Relaxed structures: Pd6GeSi2

Hydrostatic pressure was applied to Pd6GeSi2. The atoms and the lattice relaxed at each pressure.

Pd6GeSi2 (P-6), at 3 GPa, relaxed in PBEsol (GPAW):
{"group": "P-6", "cell": {"a": 6.531, "c": 3.409}, "sites": [["Ge", "1e", "2/3", "1/3", 0], ["Pd", "3j", 0.2632, 0.003, 0], ["Pd", "3k", 0.0204, 0.6162, 0.5], ["Si", "1b", 0, 0, 0.5], ["Si", "1c", "1/3", "2/3", 0]]}

Pd6GeSi2 (P-6), at 6 GPa, relaxed in PBEsol (GPAW):
{"group": "P-6", "cell": {"a": 6.509, "c": 3.384}, "sites": [["Ge", "1e", "2/3", "1/3", 0], ["Pd", "3j", 0.2633, 0.0025, 0], ["Pd", "3k", 0.0188, 0.6155, 0.5], ["Si", "1b", 0, 0, 0.5], ["Si", "1c", "1/3", "2/3", 0]]}

Pd6GeSi2 (P-6), at 9 GPa, relaxed in PBEsol (GPAW):
{"group": "P-6", "cell": {"a": 6.488, "c": 3.361}, "sites": [["Ge", "1e", "2/3", "1/3", 0], ["Pd", "3j", 0.2633, 0.002, 0], ["Pd", "3k", 0.0176, 0.6149, 0.5], ["Si", "1b", 0, 0, 0.5], ["Si", "1c", "1/3", "2/3", 0]]}
